Relaxed structures: Y3Sc2InN6

In Y3Sc2InN6, one N atom in 12 (next to 2 In, 3 Sc and 1 Y) was replaced by C, O or P. All runs used one cell of 24 atoms, in which the atoms and the lattice relaxed.

Y3Sc2InN6 (Cm), relaxed in r2SCAN:
{"group": "Cm", "cell": {"a": 17.261, "b": 3.351, "c": 5.824, "beta": 109.47}, "sites": [["In", "2a", 0.0005, 0.5, 0.5044], ["N", "2a", 0.0783, 0, 0.4088], ["N", "2a", 0.0795, 0.5, 0.9208], ["N", "2a", 0.2527, 0, 0.2578], ["N", "2a", 0.2529, 0.5, 0.7483], ["N", "2a", 0.4156, 0.5, 0.5974], ["N", "2a", 0.4182, 0, 0.0609], ["Sc", "2a", 0.336, 0, 0.6711], ["Sc", "2a", 0.4971, 0.5, 0.9907], ["Y", "2a", 0.1651, 0.5, 0.3338], ["Y", "2a", 0.1657, 0, 0.8328], ["Y", "2a", 0.3383, 0.5, 0.173]]}

Y3Sc2InN6 (Cm), relaxed in r2SCAN+D3(BJ):
{"group": "Cm", "cell": {"a": 17.2, "b": 3.339, "c": 5.802, "beta": 109.48}, "sites": [["In", "2a", 0.4997, 0, 0.496], ["N", "2a", 0.0816, 0.5, 0.9386], ["N", "2a", 0.0844, 0, 0.4026], ["N", "2a", 0.2471, 0, 0.2516], ["N", "2a", 0.2472, 0.5, 0.742], ["N", "2a", 0.4205, 0, 0.0793], ["N", "2a", 0.4218, 0.5, 0.5914], ["Sc", "2a", 0.0028, 0, 0.0089], ["Sc", "2a", 0.164, 0.5, 0.329], ["Y", "2a", 0.1617, 0, 0.8271], ["Y", "2a", 0.3343, 0.5, 0.1673], ["Y", "2a", 0.3349, 0, 0.6662]]}

Y3Sc2InN6 (Cm), relaxed in HSE06:
{"group": "Cm", "cell": {"a": 17.217, "b": 3.341, "c": 5.804, "beta": 109.48}, "sites": [["In", "2a", 0.0006, 0.5, 0.5043], ["N", "2a", 0.0784, 0, 0.4092], ["N", "2a", 0.0796, 0.5, 0.9204], ["N", "2a", 0.2527, 0, 0.2582], ["N", "2a", 0.2528, 0.5, 0.7483], ["N", "2a", 0.4157, 0.5, 0.5971], ["N", "2a", 0.4184, 0, 0.0619], ["Sc", "2a", 0.3358, 0, 0.6707], ["Sc", "2a", 0.4971, 0.5, 0.9909], ["Y", "2a", 0.1651, 0.5, 0.3337], ["Y", "2a", 0.1657, 0, 0.8325], ["Y", "2a", 0.3382, 0.5, 0.1729]]}

C substituting for N (next to 2 In, 3 Sc and 1 Y) in Y3Sc2InN6 (Cm), 1 in 12, relaxed in r2SCAN:
24
Lattice="-0.0023 6.7167 -0.0005 1.9798 3.3581 -5.514 -6.713 -1.6765 -5.4365" pbc="T T T"
Sc -4.713 5.043 -10.923
N -3.741 3.368 -9.758
N -3.743 6.711 -9.756
Y -2.875 1.679 -8.272
Y -2.901 5.038 -8.247
In -5.724 0.024 -8.145
In -5.732 3.339 -8.137
N -1.916 6.715 -6.853
C -4.799 1.681 -6.786
N -1.917 3.363 -6.85
N -4.778 5.039 -6.728
Sc -3.858 -0.012 -5.475
Y -0.913 1.684 -5.467
Sc -3.859 3.371 -5.477
Sc -6.662 5.036 -5.462
Y -0.896 5.035 -5.463
N -2.885 1.679 -4.122
N 0.082 3.36 -4.137
N -2.895 5.042 -4.142
N 0.131 6.716 -4.081
Y -1.883 0.007 -2.711
Y -1.882 3.353 -2.716
N -0.946 1.673 -1.288
N -0.945 5.049 -1.288

C substituting for N (next to 2 In, 3 Sc and 1 Y) in Y3Sc2InN6 (Cm), 1 in 12, relaxed in PBEsol:
24
Lattice="-0.0025 6.6763 -0.0005 1.9681 3.3378 -5.4769 -6.6568 -1.6661 -5.3938" pbc="T T T"
Sc -4.669 5.013 -10.847
N -3.699 3.349 -9.694
N -3.701 6.67 -9.693
Y -2.852 1.67 -8.214
Y -2.876 5.008 -8.189
In -5.671 0.026 -8.083
In -5.678 3.318 -8.075
N -1.9 3.341 -6.804
N -1.9 6.675 -6.808
C -4.751 1.671 -6.728
N -4.729 5.009 -6.666
Sc -3.824 -0.012 -5.436
Y -0.902 1.673 -5.426
Sc -3.824 3.351 -5.438
Sc -6.607 5.007 -5.423
Y -0.886 5.006 -5.422
N -2.858 1.668 -4.087
N 0.082 3.339 -4.115
N -2.867 5.012 -4.107
N 0.129 6.675 -4.06
Y -1.87 0.007 -2.691
Y -1.868 3.334 -2.697
N -0.941 1.663 -1.27
N -0.94 5.018 -1.269

C substituting for N (next to 2 In, 3 Sc and 1 Y) in Y3Sc2InN6 (Cm), 1 in 12, relaxed in r2SCAN+D3(BJ):
24
Lattice="-0.0019 6.6939 -0.0004 1.9703 3.3467 -5.4918 -6.6886 -1.6713 -5.4176" pbc="T T T"
Sc -4.699 5.025 -10.883
N -3.734 3.356 -9.718
N -3.736 6.689 -9.717
Y -2.868 1.673 -8.239
Y -2.893 5.02 -8.216
In -5.701 0.022 -8.117
In -5.707 3.328 -8.11
C -4.782 1.674 -6.759
N -1.913 3.351 -6.822
N -1.911 6.692 -6.826
N -4.761 5.022 -6.703
Sc -3.844 -0.012 -5.456
Sc -3.844 3.359 -5.458
Y -0.911 1.677 -5.445
Sc -6.639 5.018 -5.442
Y -0.894 5.018 -5.442
N -2.877 1.673 -4.108
N 0.084 3.349 -4.121
N -2.885 5.025 -4.128
N 0.129 6.694 -4.066
Y -1.876 0.007 -2.702
Y -1.875 3.342 -2.707
N -0.941 1.668 -1.284
N -0.939 5.032 -1.283

C substituting for N (next to 2 In, 3 Sc and 1 Y) in Y3Sc2InN6 (Cm), 1 in 12, relaxed in HSE06:
24
Lattice="-0.0006 6.6858 -0.0003 1.976 3.343 -5.4987 -6.7002 -1.6706 -5.4223" pbc="T T T"
Sc -4.702 5.016 -10.892
N -3.735 3.349 -9.727
N -3.736 6.68 -9.727
Y -2.869 1.671 -8.248
Y -2.894 5.014 -8.222
In -5.719 0.021 -8.126
In -5.722 3.323 -8.122
C -4.796 1.67 -6.769
N -1.912 3.348 -6.828
N -1.907 6.683 -6.833
N -4.77 5.013 -6.723
Sc -3.842 -0.01 -5.451
Y -0.91 1.675 -5.452
Sc -3.841 3.354 -5.456
Y -0.893 5.011 -5.451
Sc -6.648 5.011 -5.446
N -2.881 1.67 -4.118
N 0.082 3.345 -4.122
N -2.89 5.019 -4.137
N 0.129 6.686 -4.066
Y -1.878 0.007 -2.702
Y -1.877 3.339 -2.707
N -0.945 1.665 -1.289
N -0.942 5.027 -1.288

O substituting for N (next to 2 In, 3 Sc and 1 Y) in Y3Sc2InN6 (Cm), 1 in 12, relaxed in r2SCAN:
24
Lattice="0.0023 6.7078 0.0017 1.9044 3.3532 -5.4664 -6.7203 -1.6807 -5.4876" pbc="T T T"
N -3.864 3.347 -9.684
N -3.862 6.707 -9.685
Y -2.97 1.673 -8.223
Y -2.965 5.03 -8.228
N -1.994 3.346 -6.813
N -4.829 5.029 -6.77
N -1.998 6.71 -6.808
O -4.782 1.674 -6.679
Sc -6.686 1.674 -5.5
Sc -6.656 5.027 -5.506
Y -0.955 5.025 -5.476
Y -0.962 8.386 -5.475
Sc -3.854 3.379 -5.439
Sc -3.853 6.678 -5.442
N -2.929 1.675 -4.162
N -2.951 5.03 -4.161
N 0.101 3.354 -4.078
N 0.074 6.705 -4.139
In 0.918 5.087 -2.791
In 0.917 8.326 -2.793
Y -1.921 0 -2.735
Y -1.897 3.35 -2.725
N -0.875 1.689 -1.324
N -0.869 5.017 -1.324

O substituting for N (next to 2 In, 3 Sc and 1 Y) in Y3Sc2InN6 (Cm), 1 in 12, relaxed in PBEsol:
24
Lattice="0.0024 6.6646 0.0016 1.8933 3.3317 -5.4333 -6.6709 -1.6698 -5.4508" pbc="T T T"
N -3.826 3.325 -9.629
N -3.825 6.664 -9.63
Y -2.949 1.662 -8.169
Y -2.942 4.997 -8.176
N -1.979 3.325 -6.772
N -1.982 6.667 -6.767
N -4.785 4.997 -6.715
O -4.739 1.663 -6.625
Sc -6.636 1.664 -5.466
Sc -6.609 4.994 -5.47
Sc -3.826 3.357 -5.404
Y -0.946 4.992 -5.441
Sc -3.824 6.635 -5.407
Y -0.952 8.332 -5.44
N -2.906 1.665 -4.132
N 0.099 3.333 -4.063
N -2.928 4.997 -4.131
N 0.071 6.662 -4.123
In 0.912 5.054 -2.776
In 0.911 8.273 -2.777
Y -1.907 0 -2.718
Y -1.886 3.328 -2.708
N -0.873 1.679 -1.309
N -0.867 4.985 -1.308

O substituting for N (next to 2 In, 3 Sc and 1 Y) in Y3Sc2InN6 (Cm), 1 in 12, relaxed in r2SCAN+D3(BJ):
24
Lattice="0.0022 6.6823 0.0015 1.8992 3.3406 -5.4464 -6.696 -1.674 -5.4652" pbc="T T T"
N -3.849 3.334 -9.647
N -3.847 6.681 -9.648
Y -2.958 1.667 -8.192
Y -2.952 5.011 -8.198
N -1.987 3.333 -6.786
N -1.991 6.685 -6.782
O -4.769 1.668 -6.659
N -4.811 5.011 -6.744
Sc -6.665 1.668 -5.477
Sc -6.634 5.008 -5.483
Y -0.949 5.005 -5.454
Y -0.957 8.354 -5.453
Sc -3.84 3.367 -5.42
Sc -3.839 6.652 -5.423
N -2.92 1.669 -4.147
N 0.104 3.342 -4.061
N -2.941 5.011 -4.145
N 0.076 6.68 -4.121
In 0.918 5.066 -2.778
In 0.918 8.297 -2.779
Y -1.913 0 -2.725
Y -1.891 3.337 -2.715
N -0.87 1.683 -1.317
N -0.865 4.998 -1.317

O substituting for N (next to 2 In, 3 Sc and 1 Y) in Y3Sc2InN6 (Cm), 1 in 12, relaxed in HSE06:
24
Lattice="-0.0007 6.6895 -0.0001 1.8912 3.3447 -5.4486 -6.7049 -1.6716 -5.4775" pbc="T T T"
N -3.87 3.343 -9.656
N -3.869 6.693 -9.656
Y -2.968 1.671 -8.199
Y -2.966 5.019 -8.204
N -1.998 3.34 -6.794
N -4.824 5.02 -6.756
N -2.004 6.695 -6.79
O -4.769 1.674 -6.652
Sc -6.671 1.674 -5.493
Sc -6.645 5.017 -5.497
Y -0.961 5.014 -5.464
Y -0.969 8.365 -5.463
Sc -3.847 3.37 -5.427
Sc -3.848 6.664 -5.432
N -2.924 1.673 -4.152
N 0.095 3.345 -4.066
N -2.948 5.018 -4.15
N 0.064 6.688 -4.129
In 0.906 5.078 -2.791
In 0.904 8.299 -2.793
Y -1.92 0.003 -2.731
Y -1.896 3.343 -2.723
N -0.87 1.686 -1.324
N -0.865 5.003 -1.325

P substituting for N (next to 2 In, 3 Sc and 1 Y) in Y3Sc2InN6 (Cm), 1 in 12, relaxed in r2SCAN:
24
Lattice="-0.001 6.7882 0.0008 2.0154 3.3932 -5.5984 -6.7963 -1.6967 -5.5078" pbc="T T T"
Sc -4.839 5.102 -10.94
N -3.78 3.408 -9.873
N -3.782 6.772 -9.875
Y -2.807 8.478 -8.432
Y -2.897 5.092 -8.346
N -1.914 3.401 -6.957
P -4.915 1.693 -6.906
N -1.905 6.778 -6.948
N -4.809 5.088 -6.782
Y -0.957 1.717 -5.57
Sc -6.728 5.089 -5.568
Y -0.89 5.07 -5.566
Sc -3.845 3.495 -5.471
Sc -3.846 6.677 -5.48
N -2.899 1.702 -4.152
N 0.053 3.395 -4.217
N -2.917 5.09 -4.22
N 0.106 6.787 -4.166
In 0.951 5.157 -2.855
In 0.954 8.432 -2.881
Y -1.912 0.019 -2.723
Y -1.845 3.376 -2.717
N -0.979 1.654 -1.312
N -0.983 5.134 -1.306

P substituting for N (next to 2 In, 3 Sc and 1 Y) in Y3Sc2InN6 (Cm), 1 in 12, relaxed in PBEsol:
24
Lattice="-0.0006 6.7448 0.001 2.0005 3.3714 -5.5609 -6.7399 -1.6865 -5.4692" pbc="T T T"
N -3.739 3.389 -9.815
N -3.741 6.724 -9.818
Y -2.783 8.424 -8.37
Y -2.872 5.059 -8.285
P -4.875 1.681 -6.851
N -1.901 3.376 -6.914
N -1.89 6.737 -6.905
N -4.761 5.056 -6.726
Y -0.947 1.704 -5.53
Y -0.881 5.039 -5.525
Sc -6.672 5.054 -5.532
Sc -3.808 3.47 -5.428
Sc -3.813 6.633 -5.438
Sc 1.94 6.757 -5.39
N 0.054 3.373 -4.199
N -2.888 5.056 -4.186
N 0.092 6.743 -4.152
N -2.874 1.694 -4.12
In 0.947 8.377 -2.866
In 0.949 5.126 -2.841
Y -1.897 0.017 -2.703
Y -1.829 3.355 -2.697
N -0.972 1.642 -1.298
N -0.976 5.103 -1.288

P substituting for N (next to 2 In, 3 Sc and 1 Y) in Y3Sc2InN6 (Cm), 1 in 12, relaxed in r2SCAN+D3(BJ):
24
Lattice="-0.0008 6.7639 0.0009 2.0055 3.381 -5.5751 -6.7698 -1.6909 -5.4877" pbc="T T T"
N -3.771 3.394 -9.833
N -3.773 6.748 -9.835
Y -2.798 8.448 -8.399
Y -2.889 5.074 -8.314
P -4.895 1.687 -6.875
N -1.911 3.389 -6.927
N -1.901 6.754 -6.92
N -4.792 5.071 -6.761
Y -0.954 1.709 -5.547
Sc -3.828 3.481 -5.452
Sc -6.705 5.07 -5.542
Y -0.888 5.052 -5.543
Sc -3.83 6.655 -5.461
Sc 1.944 6.775 -5.413
N 0.058 3.382 -4.202
N -2.903 5.072 -4.202
N 0.1 6.763 -4.151
N -2.89 1.696 -4.137
In 0.953 8.399 -2.866
In 0.951 5.139 -2.844
Y -1.904 0.018 -2.713
Y -1.838 3.364 -2.708
N -0.971 1.65 -1.307
N -0.978 5.113 -1.3

P substituting for N (next to 2 In, 3 Sc and 1 Y) in Y3Sc2InN6 (Cm), 1 in 12, relaxed in HSE06:
24
Lattice="-0.0016 6.767 0.0002 2.0087 3.3828 -5.5804 -6.7792 -1.6903 -5.4915" pbc="T T T"
N -3.774 3.397 -9.839
N -3.778 6.753 -9.84
Y -2.804 8.452 -8.41
Y -2.892 5.077 -8.322
P -4.902 1.689 -6.884
N -1.911 3.392 -6.931
N -1.903 6.757 -6.924
N -4.795 5.072 -6.763
Y -0.956 1.713 -5.554
Sc -6.71 5.075 -5.55
Y -0.89 5.053 -5.551
Sc -3.833 3.487 -5.46
Sc -3.832 6.658 -5.466
Sc 1.947 6.776 -5.419
N 0.05 3.384 -4.201
N -2.91 5.076 -4.205
N -2.89 1.694 -4.14
N 0.107 6.766 -4.15
In 0.95 8.407 -2.874
In 0.946 5.14 -2.846
Y -1.908 0.019 -2.715
Y -1.843 3.365 -2.711
N -0.975 1.651 -1.309
N -0.98 5.117 -1.305
